Relaxed structures: CdS

In CdS at 12 GPa, every Cd atom was replaced by Mg, Cu or Hg. Each began in the structure of CdS, and the atoms and the lattice relaxed at 12 GPa within its symmetry.

CdS (P63mc), at 12 GPa, relaxed in PBEsol (VASP):
{"group": "P6_3mc", "cell": {"a": 3.935, "c": 12.876}, "sites": [["Cd", "2a", 0, 0, 0.0001], ["Cd", "2b", "1/3", "2/3", 0.2502], ["S", "2a", 0, 0, 0.1873], ["S", "2b", "1/3", "2/3", 0.4375]]}

CuS (P63mc), at 12 GPa, relaxed in PBEsol (VASP):
{"group": "P6_3mc", "cell": {"a": 3.411, "c": 12.075}, "sites": [["Cu", "2a", 0, 0, 0.0054], ["Cu", "2b", "1/3", "2/3", 0.2549], ["S", "2a", 0, 0, 0.1824], ["S", "2b", "1/3", "2/3", 0.4324]]}
